Relaxed structures: RuNi2Cu2

Films of RuNi2Cu2 with (10-11) faces were cut to different thicknesses. Each has the bulk's composition, and bare surfaces. Indices refer to the conventional cell of the ordered crystal (R-3m). The in-plane lattice was held at the bulk's, and all atoms relaxed.

The (10-11) surface of RuNi2Cu2 (R-3m), 4.4 Å film, relaxed in r2SCAN:
10
Lattice="2.5618 0 0 -1.2809 10.2319 0 0 0 16.9704" pbc="T T F"
Ni 0 3.084 6.676
Cu 0 9.192 7.084
Ru 1.281 5.011 7.442
Cu 0 0.944 7.779
Ni 0 7.052 8.183
Ni 1.281 2.86 8.787
Cu 1.281 8.968 9.192
Ru 0 4.901 9.528
Cu 1.281 0.72 9.887
Ni 1.281 6.828 10.294

The (10-11) surface of RuNi2Cu2 (R-3m), 4.4 Å film, relaxed in PBEsol:
10
Lattice="2.5515 0 0 -1.2757 10.2087 0 0 0 16.9704" pbc="T T F"
Ni 0 3.078 6.68
Cu 0 9.171 7.091
Ru 1.276 4.999 7.444
Cu 0 0.943 7.778
Ni 0 7.034 8.184
Ni 1.276 2.856 8.787
Cu 1.276 8.947 9.192
Ru 0 4.89 9.527
Cu 1.276 0.719 9.88
Ni 1.276 6.812 10.29

The (10-11) surface of RuNi2Cu2 (R-3m), 6.6 Å film, relaxed in r2SCAN:
15
Lattice="2.5618 0 0 -1.2809 10.2319 0 0 0 19.1743" pbc="T T F"
Ni 0 3.065 6.627
Cu 0 9.155 7.099
Ru 1.281 5.016 7.391
Cu 0 0.921 7.805
Ni 0 7.02 8.241
Ni 1.281 2.879 8.715
Cu 1.281 8.977 9.18
Ru 0 4.876 9.587
Cu 1.281 0.776 9.994
Ni 1.281 6.874 10.459
Ni 0 2.733 10.933
Cu 0 8.832 11.37
Ru 1.281 4.737 11.783
Cu 0 0.597 12.075
Ni 0 6.688 12.547

The (10-11) surface of RuNi2Cu2 (R-3m), 6.6 Å film, relaxed in PBEsol:
15
Lattice="2.5515 0 0 -1.2757 10.2087 0 0 0 19.1743" pbc="T T F"
Ni 0 3.06 6.643
Cu 0 9.135 7.104
Ru 1.276 5.006 7.401
Cu 0 0.917 7.81
Ni 0 7.005 8.24
Ni 1.276 2.867 8.726
Cu 1.276 8.959 9.181
Ru 0 4.865 9.587
Cu 1.276 0.771 9.993
Ni 1.276 6.863 10.448
Ni 0 2.726 10.934
Cu 0 8.814 11.364
Ru 1.276 4.724 11.774
Cu 0 0.596 12.07
Ni 0 6.671 12.531
